Relaxed structures from a DFT study of Pt on Zn's site in ZnInGaO4 (R3m); ordered model

They can include metastable forms, forms that only their symmetry keeps from distorting, and reference structures, such as a clean host or a free molecule. Many lattices were held, and may come from another functional.

A supercell with the defect (9 Ga, 9 In, 36 O, 1 Pt and 8 Zn atoms, charge +2, net moment 2 μB), relaxed in r2SCAN:
63
Lattice="-4.9757 -8.6182 0 -9.9514 0 0 3.3171 -3.8303 -8.603" pbc="T T T"
Pt -6.655 -3.862 -8.441
O -8.285 -10.527 -8.055
O -1.642 -10.465 -8.076
O -4.893 -4.803 -8.081
O 1.564 -4.83 -8.074
O -4.979 -10.534 -8.036
O -6.637 -7.657 -8.037
O -3.301 -7.653 -8.038
O -0.004 -7.653 -8.036
O -1.654 -4.793 -8.037
O -6.646 -3.849 -6.382
Ga -8.288 -10.532 -6.079
Ga -4.98 -10.526 -6.057
O -9.955 -9.578 -6.115
O -6.634 -9.575 -6.081
O -3.311 -9.577 -6.116
Ga -9.957 -7.661 -6.066
Ga -6.629 -7.667 -6.057
Ga -3.315 -7.661 -6.06
O -8.29 -6.705 -6.089
O -4.971 -6.697 -6.12
O -1.667 -6.708 -6.065
Ga -1.661 -4.794 -6.064
O -3.318 -3.834 -6.112
O -0.002 -3.827 -6.083
Ga -11.606 -10.477 -6.026
Ga -8.357 -4.825 -6.002
Ga -4.919 -4.816 -6.015
O -9.944 -7.668 -4.124
O -6.598 -7.667 -4.095
O -3.358 -7.685 -4.093
O -8.242 -4.76 -4.116
O -5.028 -4.762 -4.128
O -1.661 -4.781 -4.121
O -6.635 -1.981 -4.136
O -3.328 -1.923 -4.134
O 0.011 -1.884 -4.095
In -9.944 -9.583 -3.061
In -6.655 -9.589 -3.057
In -11.606 -6.702 -3.068
In -3.317 -3.823 -3.054
In -13.251 -9.591 -3.034
In -8.288 -6.707 -3.046
In -4.978 -6.686 -3.025
In -9.952 -3.826 -3.045
In -6.629 -3.83 -2.952
O -11.603 -8.626 -2.006
O -8.287 -8.619 -1.994
O -6.631 -5.76 -1.964
O -9.94 -5.74 -1.997
O -3.319 -5.74 -2.001
O -8.301 -2.865 -1.966
O -4.96 -2.864 -1.977
O -1.656 -2.868 -1.991
O -4.981 -8.629 -1.837
Zn -11.524 -8.575 -0.051
Zn -8.375 -8.573 -0.049
Zn -13.197 -5.697 -0.044
Zn -9.943 -5.736 -0.024
Zn -6.696 -5.706 -0.01
Zn -11.615 -2.957 -0.044
Zn -8.285 -2.947 -0.012
Zn -4.969 -2.868 -0.012

A supercell with the defect (25 Ga, 25 In, 100 O, 1 Pt and 24 Zn atoms, charge +2, net moment 2 μB), relaxed in r2SCAN:
175
Lattice="-8.2929 -4.7879 8.603 0 9.5758 8.603 -8.2929 4.7879 -8.603" pbc="T T T"
Pt -8.294 4.782 -8.446
O -8.294 4.784 -6.385
Ga -10.019 3.792 -6.021
Ga -6.568 3.792 -6.021
Ga -8.293 6.777 -6.023
O -9.902 3.859 -4.134
O -6.685 3.859 -4.134
O -8.293 6.644 -4.135
In -13.264 1.918 -3.064
In -3.323 1.918 -3.064
In -8.293 10.527 -3.063
In -9.946 1.909 -3.033
In -6.641 1.909 -3.033
In -11.613 4.796 -3.033
In -4.974 4.796 -3.033
In -9.96 7.658 -3.034
In -6.627 7.658 -3.034
In -8.293 4.787 -2.947
O -11.599 2.879 -1.994
O -8.293 2.861 -1.969
O -4.988 2.879 -1.994
O -9.962 5.751 -1.969
O -6.625 5.751 -1.969
O -8.293 8.604 -1.995
Zn -13.159 0.034 -0.039
Zn -3.427 0.033 -0.038
Zn -14.845 2.949 -0.037
Zn -11.588 2.885 -0.015
Zn -8.293 2.864 0.015
Zn -4.998 2.885 -0.015
Zn -1.74 2.948 -0.037
Zn -9.959 5.75 0.014
Zn -6.628 5.75 0.014
Zn -8.293 8.594 -0.015
Zn -9.979 11.38 -0.037
Zn -6.609 11.382 -0.037
O -13.267 1.916 0.549
O -3.32 1.916 0.549
O -8.293 4.788 0.543
O -8.293 10.532 0.548
O -9.957 1.902 0.551
O -6.629 1.902 0.551
O -11.624 4.789 0.551
O -4.963 4.789 0.551
O -9.96 7.672 0.551
O -6.627 7.671 0.551
Ga -11.587 -0.97 2.532
Ga -8.293 -0.96 2.531
Ga -5 -0.97 2.532
O -13.261 -0.009 2.475
O -9.948 -0.001 2.517
O -6.639 -0.001 2.517
O -3.325 -0.009 2.474
Ga -13.262 1.919 2.528
Ga -9.951 1.915 2.525
Ga -6.635 1.914 2.525
Ga -3.324 1.918 2.528
O -14.932 2.882 2.474
O -11.613 2.871 2.501
O -8.293 2.871 2.492
O -4.973 2.871 2.501
O -1.655 2.882 2.473
Ga -14.926 4.813 2.531
Ga -11.61 4.788 2.525
Ga -8.293 4.788 2.522
Ga -4.976 4.788 2.525
Ga -1.66 4.813 2.531
O -13.268 5.749 2.517
O -9.953 5.746 2.492
O -6.634 5.746 2.492
O -3.319 5.749 2.517
Ga -13.271 7.661 2.53
Ga -9.952 7.661 2.525
Ga -6.634 7.661 2.525
Ga -3.315 7.661 2.53
O -11.614 8.615 2.517
O -8.293 8.622 2.5
O -4.973 8.615 2.517
Ga -11.633 10.519 2.531
Ga -8.293 10.526 2.528
Ga -4.954 10.519 2.531
O -9.963 11.489 2.472
O -6.624 11.49 2.472
O -11.624 -0.95 4.481
O -4.963 -0.95 4.481
O -8.293 -0.947 4.487
O -13.283 1.907 4.471
O -9.953 1.922 4.475
O -6.633 1.922 4.475
O -3.304 1.906 4.47
O -14.928 4.772 4.481
O -11.605 4.783 4.474
O -8.293 4.788 4.471
O -4.982 4.782 4.474
O -1.659 4.771 4.481
O -13.259 7.654 4.487
O -9.945 7.658 4.474
O -6.642 7.658 4.474
O -3.328 7.654 4.487
O -11.597 10.541 4.48
O -4.99 10.541 4.48
O -8.293 10.55 4.47
In -9.953 0.016 5.545
In -6.634 0.016 5.545
In -4.982 2.875 5.55
In -13.256 5.736 5.545
In -3.331 5.736 5.544
In -11.596 8.611 5.544
In -8.293 8.612 5.55
In -4.991 8.611 5.544
In -8.294 -2.841 5.561
In -11.605 2.875 5.55
In -8.293 2.879 5.55
In -9.946 5.742 5.55
In -6.641 5.742 5.55
In -14.9 8.601 5.56
In -1.687 8.601 5.56
O -9.96 -1.909 6.616
O -6.626 -1.909 6.615
O -11.61 0.963 6.617
O -8.293 0.962 6.613
O -4.977 0.963 6.617
O -13.263 3.828 6.617
O -9.95 3.831 6.616
O -6.637 3.831 6.616
O -3.323 3.827 6.617
O -14.925 6.692 6.615
O -11.606 6.7 6.612
O -8.293 6.701 6.616
O -4.981 6.7 6.612
O -1.662 6.691 6.615
O -13.258 9.579 6.614
O -9.947 9.572 6.617
O -6.64 9.572 6.617
O -3.329 9.579 6.614
Zn -11.613 0.98 8.589
Zn -8.293 0.991 8.577
Zn -4.973 0.98 8.589
Zn -13.251 3.816 8.589
Zn -9.943 3.835 8.584
Zn -6.644 3.835 8.584
Zn -3.336 3.815 8.589
Zn -11.58 6.686 8.576
Zn -8.293 6.692 8.584
Zn -5.007 6.685 8.576
Zn -9.93 9.567 8.589
Zn -6.656 9.567 8.589
O -8.292 -2.788 9.117
O -14.848 8.577 9.115
O -1.739 8.576 9.115
O -9.943 0.028 9.164
O -6.644 0.029 9.164
O -11.596 2.881 9.166
O -8.293 2.884 9.176
O -4.991 2.881 9.166
O -13.239 5.738 9.164
O -9.941 5.739 9.176
O -6.646 5.739 9.176
O -3.349 5.738 9.164
O -11.589 8.595 9.164
O -8.293 8.601 9.166
O -4.998 8.595 9.164
Ga -8.293 2.889 11.146
Ga -9.938 5.737 11.146
Ga -6.649 5.737 11.146
O -8.293 0.979 11.153
O -9.951 3.831 11.151
O -6.636 3.83 11.151
O -11.591 6.692 11.153
O -8.293 6.702 11.151
O -4.996 6.692 11.154
O -8.294 2.907 13.131
O -9.921 5.727 13.131
O -6.666 5.727 13.131
O -8.294 4.785 15.37

A supercell with the defect (9 Ga, 9 In, 36 O, 1 Pt and 8 Zn atoms, charge +2, net moment 2 μB), relaxed in HSE06:
63
Lattice="-4.9688 -8.6062 0 -9.9376 0 0 3.3125 -3.825 -8.6122" pbc="T T T"
Pt -6.639 -3.837 -8.441
O -8.278 -10.516 -8.059
O -1.649 -10.461 -8.09
O -4.912 -4.802 -8.092
O 1.589 -4.818 -8.082
O -4.975 -10.52 -8.041
O -6.631 -7.653 -8.041
O -3.302 -7.644 -8.044
O -0.005 -7.642 -8.042
O -1.652 -4.788 -8.043
O -6.633 -3.833 -6.401
Ga -8.281 -10.519 -6.086
Ga -4.976 -10.512 -6.063
O -9.948 -9.565 -6.122
O -6.628 -9.565 -6.082
O -3.308 -9.564 -6.119
Ga -9.946 -7.651 -6.075
Ga -6.622 -7.66 -6.063
Ga -3.314 -7.652 -6.066
O -8.279 -6.695 -6.091
O -4.967 -6.69 -6.12
O -1.669 -6.702 -6.068
Ga -1.66 -4.789 -6.075
O -3.319 -3.834 -6.121
O 0 -3.824 -6.09
Ga -11.594 -10.454 -6.022
Ga -8.346 -4.819 -6.01
Ga -4.911 -4.816 -6.02
O -9.932 -7.658 -4.132
O -6.589 -7.66 -4.096
O -3.359 -7.677 -4.094
O -8.232 -4.753 -4.129
O -5.023 -4.757 -4.139
O -1.661 -4.773 -4.131
O -6.63 -1.974 -4.141
O -3.326 -1.921 -4.141
O 0.009 -1.878 -4.096
In -9.932 -9.569 -3.071
In -6.648 -9.576 -3.062
In -11.592 -6.693 -3.084
In -8.28 -6.699 -3.062
In -9.941 -3.822 -3.062
In -3.315 -3.817 -3.07
In -13.238 -9.576 -3.036
In -4.973 -6.678 -3.034
In -6.622 -3.824 -2.973
O -11.588 -8.613 -2.023
O -8.278 -8.608 -2.011
O -9.928 -5.732 -2.018
O -6.627 -5.748 -1.988
O -3.316 -5.729 -2.022
O -8.291 -2.866 -1.988
O -4.957 -2.862 -1.998
O -1.656 -2.866 -2.01
O -4.974 -8.61 -1.819
Zn -11.513 -8.567 -0.06
Zn -8.359 -8.564 -0.058
Zn -13.178 -5.686 -0.059
Zn -11.598 -2.955 -0.057
Zn -9.934 -5.734 -0.034
Zn -6.697 -5.695 -0.028
Zn -8.28 -2.952 -0.028
Zn -4.966 -2.866 -0.024

A supercell with the defect (9 Ga, 9 In, 36 O, 1 Pt and 8 Zn atoms, charge +2, net moment 2 μB), relaxed in PBEsol:
63
Lattice="-4.9748 -8.6167 0 -9.9497 0 0 3.3166 -3.8296 -8.5971" pbc="T T T"
Pt -6.655 -3.851 -8.432
O -8.286 -10.527 -8.056
O -1.643 -10.464 -8.084
O -4.9 -4.805 -8.086
O 1.568 -4.833 -8.078
O -4.981 -10.533 -8.037
O -6.639 -7.66 -8.038
O -3.302 -7.651 -8.04
O -0.007 -7.651 -8.039
O -1.655 -4.795 -8.04
O -6.646 -3.844 -6.392
Ga -8.289 -10.531 -6.078
Ga -4.981 -10.525 -6.056
O -9.956 -9.576 -6.121
O -6.635 -9.576 -6.082
O -3.313 -9.576 -6.125
Ga -9.958 -7.66 -6.066
Ga -6.63 -7.668 -6.057
Ga -3.316 -7.66 -6.059
O -8.29 -6.706 -6.093
O -4.972 -6.699 -6.128
O -1.669 -6.709 -6.066
Ga -1.662 -4.795 -6.065
O -3.319 -3.836 -6.119
O -0.004 -3.828 -6.089
Ga -11.606 -10.471 -6.021
Ga -8.358 -4.826 -6.004
Ga -4.918 -4.818 -6.018
O -9.945 -7.667 -4.124
O -6.6 -7.666 -4.094
O -3.36 -7.685 -4.092
O -8.244 -4.76 -4.118
O -5.029 -4.764 -4.13
O -1.663 -4.78 -4.122
O -6.639 -1.977 -4.133
O -3.33 -1.923 -4.134
O 0.01 -1.884 -4.094
In -9.945 -9.581 -3.06
In -6.654 -9.587 -3.052
In -11.607 -6.702 -3.071
In -3.32 -3.823 -3.058
In -13.255 -9.588 -3.024
In -8.29 -6.707 -3.048
In -4.98 -6.687 -3.021
In -9.953 -3.826 -3.047
In -6.631 -3.83 -2.957
O -11.602 -8.623 -2.006
O -8.289 -8.618 -1.995
O -6.635 -5.757 -1.968
O -9.942 -5.74 -2.001
O -3.319 -5.738 -2.003
O -8.302 -2.868 -1.969
O -4.963 -2.865 -1.982
O -1.659 -2.87 -1.994
O -4.984 -8.624 -1.832
Zn -11.527 -8.576 -0.052
Zn -8.369 -8.574 -0.05
Zn -13.196 -5.695 -0.049
Zn -9.944 -5.739 -0.03
Zn -6.698 -5.705 -0.014
Zn -11.613 -2.956 -0.048
Zn -8.289 -2.947 -0.015
Zn -4.972 -2.869 -0.019
